Relaxed structures: Sc3GaO

In Sc3GaO, a fraction x of the Ga atoms was replaced by Al. Every composition used one cell of 10 atoms with 2 of these sites, and the atoms and the lattice relaxed.

Sc3GaO (Pmmm), relaxed in BEEF-vdW (VASP):
{"group": "Pmmm", "cell": {"a": 3.312, "b": 4.246, "c": 6.092}, "sites": [["Ga", "1c", 0, 0, 0.5], ["O", "1e", 0, 0.5, 0], ["Sc", "1a", 0, 0, 0], ["Sc", "2t", 0.5, 0.5, 0.2529]]}

Sc3GaO (Pmmm), relaxed in HSE03 (our DFT code):
{"group": "Pmmm", "cell": {"a": 3.307, "b": 4.207, "c": 6.067}, "sites": [["Ga", "1c", 0, 0, 0.5], ["O", "1e", 0, 0.5, 0], ["Sc", "1a", 0, 0, 0], ["Sc", "2t", 0.5, 0.5, 0.2512]]}

Sc6AlGaO2 (Fmmm), relaxed in PBEsol (our DFT code):
{"group": "Fmmm", "cell": {"a": 6.477, "b": 8.437, "c": 12.101}, "sites": [["Al", "4a", 0, 0, 0], ["Ga", "4b", 0, 0, 0.5], ["O", "8c", 0, 0.25, 0.25], ["Sc", "8i", 0, 0, 0.2516], ["Sc", "16j", 0.25, 0.25, 0.1248]]}

Sc6AlGaO2 (Fmmm), relaxed in BEEF-vdW (VASP):
{"group": "Fmmm", "cell": {"a": 6.589, "b": 8.526, "c": 12.272}, "sites": [["Al", "4a", 0, 0, 0], ["Ga", "4b", 0, 0, 0.5], ["O", "8c", 0, 0.25, 0.25], ["Sc", "8i", 0, 0, 0.2507], ["Sc", "16j", 0.25, 0.25, 0.1238]]}

Sc6AlGaO2 (Fmmm), relaxed in HSE06 (our DFT code):
{"group": "Fmmm", "cell": {"a": 6.59, "b": 8.445, "c": 12.221}, "sites": [["Al", "4a", 0, 0, 0], ["Ga", "4b", 0, 0, 0.5], ["O", "8c", 0, 0.25, 0.25], ["Sc", "8i", 0, 0, 0.2511], ["Sc", "16j", 0.25, 0.25, 0.1249]]}

Sc6AlGaO2 (Fmmm), relaxed in HSE03 (our DFT code):
{"group": "Fmmm", "cell": {"a": 6.589, "b": 8.452, "c": 12.234}, "sites": [["Al", "4a", 0, 0, 0], ["Ga", "4b", 0, 0, 0.5], ["O", "8c", 0, 0.25, 0.25], ["Sc", "8i", 0, 0, 0.2511], ["Sc", "16j", 0.25, 0.25, 0.125]]}

Sc3AlO (Pmmm), relaxed in PBEsol (our DFT code):
{"group": "Pmmm", "cell": {"a": 3.23, "b": 4.236, "c": 6.107}, "sites": [["Al", "1c", 0, 0, 0.5], ["O", "1e", 0, 0.5, 0], ["Sc", "1a", 0, 0, 0], ["Sc", "2t", 0.5, 0.5, 0.249]]}

Sc3AlO (Pmmm), relaxed in BEEF-vdW (VASP):
{"group": "Pmmm", "cell": {"a": 3.278, "b": 4.277, "c": 6.18}, "sites": [["Al", "1c", 0, 0, 0.5], ["O", "1e", 0, 0.5, 0], ["Sc", "1a", 0, 0, 0], ["Sc", "2t", 0.5, 0.5, 0.2519]]}

Sc3AlO (Pmmm), relaxed in HSE06 (our DFT code):
{"group": "Pmmm", "cell": {"a": 3.283, "b": 4.239, "c": 6.164}, "sites": [["Al", "1c", 0, 0, 0.5], ["O", "1e", 0, 0.5, 0], ["Sc", "1a", 0, 0, 0], ["Sc", "2t", 0.5, 0.5, 0.249]]}

Sc3AlO (Pmmm), relaxed in HSE03 (our DFT code):
{"group": "Pmmm", "cell": {"a": 3.283, "b": 4.243, "c": 6.169}, "sites": [["Al", "1c", 0, 0, 0.5], ["O", "1e", 0, 0.5, 0], ["Sc", "1a", 0, 0, 0], ["Sc", "2t", 0.5, 0.5, 0.249]]}
